Magnetic moments of RbKCoF5 (C2/m)

The starting structure is that of K2FeF5 (C2/m), with Fe replaced by Co, and the K on one of its sites replaced by Rb.

VASP relaxed the atoms and the lattice in PBE+U, with PBE PAW potentials (F, K_sv, Co, Rb_sv), a 520 eV cutoff, Gaussian smearing of 0.05 eV, U = 3.32 eV on Co d and 5×5×4 k-points along the computed cell's own vectors. r2SCAN was run once at that geometry, with no U, from the same starting spins. The spins are collinear and spin–orbit coupling is left out, so no moment has an orbital part. An atom's moment is the part within a sphere round it, so the atoms' moments needn't add up to the cell's. In a test, such moments on V to Ni lay typically 0.2 to 0.4 μB from measured ordered moments. In a test, a search of spin orders like the one below ended with antiparallel spins for three in four known antiferromagnets, and with parallel ones for seven in eight ferromagnets.

Computing times, on virtual CPUs of a shared Intel Xeon server
Method | k-points | Work | Runs | Total CPU time
PBE+U (VASP) | 5×5×4 | 1 cell of 16 atoms, relaxed | 13 | 17 h
r2SCAN (VASP) | 5×5×4 | 1 cell of 16 atoms, fixed geometry | 1 | 4 h
A total includes any relaxation, mostly from another method's geometry, and further runs for band edges, spin states, other properties or references, whose cells and meshes can differ.

The PBE+U formation energy is against the pure elements, each relaxed by the same method but with no U on Co. It includes the fitted corrections of Wang et al. (2021) that the Materials Project uses: −0.462 eV for each F and −1.638 eV for each Co. In a test on known compounds, such values lay typically 0.05 eV per atom from measured enthalpies, and over 0.18 in one case of ten. It doesn't show whether the crystal is stable against other compounds.

The crystal is monoclinic (C2/m). Its 16-atom cell in fractional coordinates:
a, b, c = 7.314, 7.314, 7.547 Å; α, β, γ = 115.45°, 115.45°, 47.75°
F 0.5 0 0.5
F 0 0.5 0.5
F 0.9358 0.9358 0.6704
F 0.0642 0.0642 0.3296
F 0.663 0.663 0.6914
F 0.337 0.337 0.3086
F 0.6298 0.0979 0.9118
F 0.0979 0.6298 0.9118
F 0.3702 0.9021 0.0882
F 0.9021 0.3702 0.0882
K 0.5334 0.5334 0.2517
K 0.4666 0.4666 0.7483
Co 0.8096 0.8096 0.712
Co 0.1904 0.1904 0.288
Rb 0.8319 0.8319 0.222
Rb 0.1681 0.1681 0.778

Spin moments in μB, in the same order of atoms:
PBE+U: 0.00 0.00 0.16 −0.16 0.14 −0.14 0.12 0.12 −0.12 −0.12 0.00 0.00 3.23 −3.23 0.00 0.00
r2SCAN: 0.00 0.00 0.17 −0.17 0.15 −0.15 0.13 0.13 −0.13 −0.13 0.00 0.00 3.20 −3.20 0.00 0.00

Net spin moment of the 16-atom cell: PBE+U gives 0.00 μB, r2SCAN gives 0.00 μB
Formation energy: PBE+U gives −2.702 eV/atom
Volume: PBE+U gives 16.49 Å³ per atom

In PBE+U the state given has antiparallel spins that cancel, and a gap at the computed k-points. Its spins started with sizes of 4 μB on Co. The crystal was first relaxed from a start with parallel spins, and one other pattern of signs was then tried at that geometry. That lay 48 meV per atom of Co below the first state, so it was relaxed in its turn and is the one given. The first had parallel spins, with a net moment of 8.00 μB for this cell. An order that wasn't tried may lie lower. The same was done from low starting moments on Co, which ended 73 meV per atom higher, with no moment on Co. The relaxation kept the symmetry of the atoms and their starting spins. Any distortions of under 0.02 Å were then averaged out.